Relaxed structures: CrSi2

In CrSi2, one Si atom in 18 was replaced by V or Ir. All runs used one cell of 27 atoms, in which the atoms and the lattice relaxed.

V substituting for Si in CrSi2 (P6222), 1 in 18, spin-polarized, relaxed in r2SCAN:
27
Lattice="6.5982 3.7905 0.0056 0 -7.581 0 2.1939 3.7905 -6.3207" pbc="T T T"
Si 4.382 1.25 -6.31
Cr 4.434 3.763 -6.311
Cr 3.305 -1.892 -4.174
Si 5.485 -0.626 -4.221
Si 3.307 0.647 -4.193
Si 7.677 0.612 -4.217
Cr 5.487 1.899 -4.199
Si 7.706 3.118 -4.209
Si 3.285 3.173 -4.238
Si 5.529 4.394 -4.208
Cr 7.7 5.664 -4.215
Si 1.086 -4.463 -2.106
Si 3.263 -3.187 -2.108
Cr 1.092 -1.917 -2.1
Cr 5.487 -1.892 -2.141
Si 3.307 -0.626 -2.094
Si 1.115 0.612 -2.098
Si 5.485 0.647 -2.122
Cr 3.305 1.899 -2.116
Si 5.507 3.173 -2.077
V 0 -6.157 0
Si 2.224 -5.078 0.001
Cr 0 -3.769 0
Cr 4.358 -3.818 -0.004
Si 4.374 -1.288 0.004
Si 0 -1.18 0
Si 4.41 1.25 -0.005

V substituting for Si in CrSi2 (P6222), 1 in 18, spin-polarized, relaxed in PBEsol:
27
Lattice="6.5928 3.7872 0.0095 0 -7.5744 0 2.1884 3.7872 -6.32" pbc="T T T"
Si 4.406 -1.286 -6.309
Si 4.371 1.254 -6.31
Cr 4.422 3.772 -6.31
Cr 3.299 -1.901 -4.169
Si 5.481 -0.627 -4.215
Si 3.297 0.642 -4.197
Si 7.676 0.612 -4.22
Cr 5.476 1.897 -4.199
Si 7.701 3.112 -4.204
Si 3.281 3.167 -4.229
Si 5.516 4.391 -4.206
Cr 7.694 5.656 -4.21
Si 1.08 -4.462 -2.106
Si 3.265 -3.183 -2.104
Cr 1.087 -1.919 -2.1
Cr 5.482 -1.901 -2.141
Si 3.3 -0.627 -2.096
Si 1.105 0.612 -2.09
Si 5.485 0.642 -2.114
Cr 3.305 1.897 -2.111
Si 5.5 3.167 -2.082
V 0 -6.144 0
Cr 0 -3.772 0
Cr 4.36 -3.802 -0.001
Si 4.375 -1.286 -0.002
Si 0 -1.164 0
Si 4.41 1.254 -0.001

Ir substituting for Si in CrSi2 (P6222), 1 in 18, relaxed in r2SCAN:
27
Lattice="6.6357 3.8241 0.0436 0 -7.6482 0 2.1695 3.8241 -6.2688" pbc="T T T"
Si 4.381 1.274 -6.247
Cr 4.484 3.754 -6.198
Si 5.484 -0.618 -4.198
Si 7.716 0.621 -4.184
Si 3.294 3.189 -4.179
Cr 3.344 -1.885 -4.058
Si 3.299 0.638 -4.148
Cr 5.519 1.905 -4.146
Si 7.738 3.185 -4.134
Si 5.549 4.431 -4.142
Cr 7.72 5.732 -4.13
Cr 5.461 -1.885 -2.167
Si 1.067 -4.463 -2.091
Si 3.256 -3.217 -2.083
Cr 1.085 -1.916 -2.096
Si 5.506 0.638 -2.077
Cr 3.286 1.905 -2.079
Si 3.321 -0.618 -2.027
Si 1.089 0.621 -2.041
Si 5.511 3.189 -2.047
Ir 0 -6.378 0
Si 2.128 -5.134 0.014
Cr 4.321 -3.894 -0.027
Cr 0 -3.695 0
Si 4.508 -1.309 0.03
Si 0 -1.167 0
Si 4.424 1.274 0.022

Ir substituting for Si in CrSi2 (P6222), 1 in 18, relaxed in PBEsol:
27
Lattice="6.634 3.8259 0.0438 0 -7.6518 0 2.1687 3.8259 -6.2651" pbc="T T T"
Si 4.29 -1.313 -6.249
Si 4.379 1.276 -6.243
Cr 4.483 3.756 -6.196
Si 5.482 -0.619 -4.195
Si 7.717 0.622 -4.182
Si 3.295 3.189 -4.175
Cr 3.34 -1.888 -4.052
Si 3.296 0.638 -4.146
Cr 5.517 1.909 -4.147
Si 7.738 3.185 -4.132
Si 5.544 4.435 -4.142
Cr 7.719 5.732 -4.127
Cr 5.463 -1.888 -2.169
Si 1.065 -4.467 -2.089
Si 3.259 -3.217 -2.079
Cr 1.084 -1.92 -2.095
Si 5.507 0.638 -2.076
Cr 3.285 1.909 -2.074
Si 3.321 -0.619 -2.026
Si 1.086 0.622 -2.04
Si 5.508 3.189 -2.046
Ir 0 -6.379 0
Cr 4.32 -3.896 -0.025
Cr 0 -3.692 0
Si 4.513 -1.313 0.028
Si 0 -1.166 0
Si 4.423 1.276 0.022
